Triclinic LaCoInGaBi from first principles

LaCoInGaBi was derived from LaCoIn2Bi (P4/mmm) by making a 1 + 1 superlattice of In and Ga (100) planes, then rearranging the In and La atoms into a pattern of space group P-1.

The geometry is from r2SCAN (our DFT code, 500 eV cutoff) under symmetry constraints. Single-point runs followed with the hybrid HSE06 (our DFT code). Values from PBEsol (our DFT code) follow a separate relaxation.

Computing times, on virtual CPUs of a shared AMD EPYC server
Method | k-points | One run
r2SCAN (our DFT code) | 6×6×4 | 3 min on 2 CPUs
r2SCAN (GPAW) | 6×6×4 | not given
PBEsol (our DFT code) | 6×6×4 | 1.9 min on 2 CPUs
r2SCAN (our DFT code, second run) | 6×6×4 | 2 min on 2 CPUs
HSE06 (our DFT code) | 6×6×4 | 2.2 min on 16 CPUs
One run is the wall time to compute the 15-atom cell from scratch, at fixed geometry with those k-points, plus any analysis of its bands, orbitals and charges, which differs between methods.

A machine-learned potential finds that this structure, once disturbed, distorts and gains at least 28 meV per atom. The properties listed below are for a state with no moment on Co. HSE06 tends to make a metal's bands too wide and its moments too large, so a GGA is often nearer to measurement. The density of states is a broadened average over interpolated bands, and can be 20% or more from the value at the Fermi level itself.

The crystal is triclinic (P-1). Its primitive cell in POSCAR format:
LaCoInGaBi
1.0
-4.5244 -5.1243 0.0989
4.5851 0.0437 -5.0693
4.7112 -5.3873 5.2249
Co Ga In La Bi
3 3 3 3 3
Direct
0.3381 0.1691 0.1714
0.6667 0.8333 0.8333
0.9952 0.4976 0.4953
0.4749 0.0084 0.9731
0.8584 0.6582 0.6936
0.1667 0.3333 0.3333
0.4909 0.5104 0.0121
0.8424 0.1563 0.6545
0.6667 0.3333 0.3333
0.1667 0.8333 0.3333
0.9783 0.0181 0.9976
0.355 0.6485 0.669
0.3348 0.1402 0.6723
0.6667 0.8333 0.3333
0.9986 0.5265 0.9944

In r2SCAN another ordering, of space group P-1, lies 74 meV/atom lower.

Property | Method and value
Formation energy (eV/atom) | r2SCAN gives −0.330, PBEsol gives −0.349
Volume per atom (Å³) | r2SCAN gives 24.35, PBEsol gives 23.46
Density of states within 0.4 eV of E_F (states/eV per atom) | r2SCAN gives 0.51, HSE06 gives 0.38, PBEsol gives 0.54

It has no band gap in r2SCAN. It has none in HSE06 either. The machine-learned potential PET-OMat-S has no result, as it relaxes the crystal to another structure.